Relaxed structures: In2GaAlP4

One point defect at a time was put into In2GaAlP4: Al vacancy; In-on-Al antisite; In vacancy (site 1 of 2). The perfect cell has 32 atoms. Its lattice was held, and the atoms relaxed.

In2GaAlP4 (I-4), relaxed in PBEsol (VASP):
{"group": "I-4", "cell": {"a": 5.669, "c": 11.272}, "sites": [["Al", "2a", 0, 0, 0], ["Ga", "2c", 0, 0.5, 0.25], ["In", "2b", 0, 0, 0.5], ["In", "2d", 0, 0.5, 0.75], ["P", "8g", 0.2235, 0.2507, 0.1251]]}

A neutral Al vacancy in In2GaAlP4 (I-4), 32-atom cell, relaxed in PBEsol (VASP):
{"group": "I-4", "cell": {"a": 8.017, "c": 22.545}, "sites": [["Al", "2b", 0, 0, 0.5], ["Al", "2c", 0, 0.5, 0.25], ["Al", "2d", 0, 0.5, 0.75], ["Ga", "8g", 0.2428, 0.2465, 0.1217], ["In", "4e", 0, 0, 0.252], ["In", "4f", 0, 0.5, 0.0038], ["In", "8g", 0.2427, 0.7533, 0.122], ["P", "8g", 0.0127, 0.2398, 0.562], ["P", "8g", 0.013, 0.2145, 0.0561], ["P", "8g", 0.0137, 0.7349, 0.3148], ["P", "8g", 0.0139, 0.7389, 0.8126]]}

A neutral In-on-Al antisite in In2GaAlP4 (I-4), 32-atom cell, relaxed in PBEsol (VASP):
{"group": "I-4", "cell": {"a": 8.017, "c": 22.545}, "sites": [["Al", "2b", 0, 0, 0.5], ["Al", "2c", 0, 0.5, 0.25], ["Al", "2d", 0, 0.5, 0.75], ["Ga", "8g", 0.2468, 0.2471, 0.6262], ["In", "2a", 0, 0, 0], ["In", "4e", 0, 0, 0.2473], ["In", "4f", 0, 0.5, 0.5001], ["In", "8g", 0.2466, 0.753, 0.6263], ["P", "8g", 0.0134, 0.2492, 0.0667], ["P", "8g", 0.0136, 0.7349, 0.8132], ["P", "8g", 0.0138, 0.7404, 0.3105], ["P", "8g", 0.0138, 0.2368, 0.5624]]}

A neutral In vacancy (site 1 of 2) in In2GaAlP4 (I-4), 32-atom cell, spin-polarized, relaxed in PBEsol (VASP):
{"group": "I-4", "cell": {"a": 8.017, "c": 22.545}, "sites": [["Al", "4e", 0, 0, 0.2508], ["Al", "4f", 0, 0.5, 0.0051], ["Ga", "8g", 0.2456, 0.7461, 0.624], ["In", "2a", 0, 0, 0], ["In", "2c", 0, 0.5, 0.25], ["In", "2d", 0, 0.5, 0.75], ["In", "8g", 0.2451, 0.2491, 0.6239], ["P", "8g", 0.0115, 0.2372, 0.8121], ["P", "8g", 0.0132, 0.7409, 0.0643], ["P", "8g", 0.0134, 0.7272, 0.5606], ["P", "8g", 0.0156, 0.2371, 0.3134]]}
